Relaxed structures: MoReS3Te

In MoReS3Te, every Mo atom was replaced by Ti, Zr or W. Each began in the structure of MoReS3Te, and the atoms and the lattice relaxed within its symmetry.

MoReS3Te (P3m1), spin-polarized, unstable to distortion according to a learned potential, relaxed in PBE+D3(BJ) (VASP):
{"group": "P3m1", "cell": {"a": 3.286, "c": 12.215}, "sites": [["Mo", "1a", 0, 0, 0.7311], ["Re", "1b", "1/3", "2/3", 0.2566], ["S", "1a", 0, 0, 0.1373], ["S", "1a", 0, 0, 0.3761], ["S", "1b", "1/3", "2/3", 0.6095], ["Te", "1b", "1/3", "2/3", 0.8894]]}

WReS3Te (P3m1), spin-polarized, unstable to distortion according to a learned potential, relaxed in PBE+D3(BJ) (VASP):
{"group": "P3m1", "cell": {"a": 3.293, "c": 12.231}, "sites": [["Re", "1b", "1/3", "2/3", 0.256], ["S", "1a", 0, 0, 0.1375], ["S", "1a", 0, 0, 0.3748], ["S", "1b", "1/3", "2/3", 0.6096], ["Te", "1b", "1/3", "2/3", 0.8903], ["W", "1a", 0, 0, 0.7318]]}

ZrReS3Te (P3m1), held on the lattice of MoReS3Te, relaxed in PBE+D3(BJ) (VASP):
{"group": "P3m1", "cell": {"a": 3.286, "c": 12.213}, "sites": [["Re", "1b", "1/3", "2/3", 0.2591], ["S", "1a", 0, 0, 0.14], ["S", "1a", 0, 0, 0.3781], ["S", "1b", "1/3", "2/3", 0.5921], ["Te", "1b", "1/3", "2/3", 0.9076], ["Zr", "1a", 0, 0, 0.7231]]}
